Relaxed structures: Bi

In pure Bi, every Bi atom was replaced by In or Sb. Each began in the structure of Bi, and the atoms and the lattice relaxed within its symmetry.

Bi (C2/m), unstable to distortion according to a learned potential, relaxed in LDA (VASP):
{"group": "C2/m", "cell": {"a": 6.87, "b": 6.015, "c": 3.339, "beta": 112.72}, "sites": [["Bi", "4i", 0.2474, 0, 0.1574]]}

Bi (C2/m), unstable to distortion according to a learned potential, relaxed in PBE (SIESTA):
{"group": "C2/m", "cell": {"a": 7.066, "b": 6.185, "c": 3.447, "beta": 112.86}, "sites": [["Bi", "4i", 0.2439, 0, 0.152]]}

In (C2/m), unstable to distortion according to a learned potential, relaxed in PBEsol (GPAW):
{"group": "C2/m", "cell": {"a": 3.27, "b": 5.44, "c": 3.041, "beta": 108.4}, "sites": [["In", "2c", 0, 0, 0.5]]}

In (C2/m), unstable to distortion according to a learned potential, relaxed in LDA (VASP):
{"group": "C2/m", "cell": {"a": 3.233, "b": 5.396, "c": 3.013, "beta": 107.28}, "sites": [["In", "2c", 0, 0, 0.5]]}

In (C2/m), unstable to distortion according to a learned potential, relaxed in r2SCAN (VASP):
{"group": "C2/m", "cell": {"a": 3.272, "b": 5.535, "c": 3.079, "beta": 104.4}, "sites": [["In", "2c", 0, 0, 0.5]]}

In (C2/m), unstable to distortion according to a learned potential, relaxed in PBE (SIESTA):
{"group": "C2/m", "cell": {"a": 3.366, "b": 5.604, "c": 3.147, "beta": 107.87}, "sites": [["In", "2c", 0, 0, 0.5]]}

Sb (Pm-3m), unstable to distortion according to a learned potential, relaxed in LDA (VASP):
{"group": "Pm-3m", "cell": {"a": 3.05}, "sites": [["Sb", "1b", 0.5, 0.5, 0.5]]}

Sb (started in Pm-3m), unstable to distortion according to a learned potential, relaxed in PBE (SIESTA):
{"group": "P4/mmm", "cell": {"a": 3.134, "c": 3.124}, "sites": [["Sb", "1c", 0.5, 0.5, 0]]}
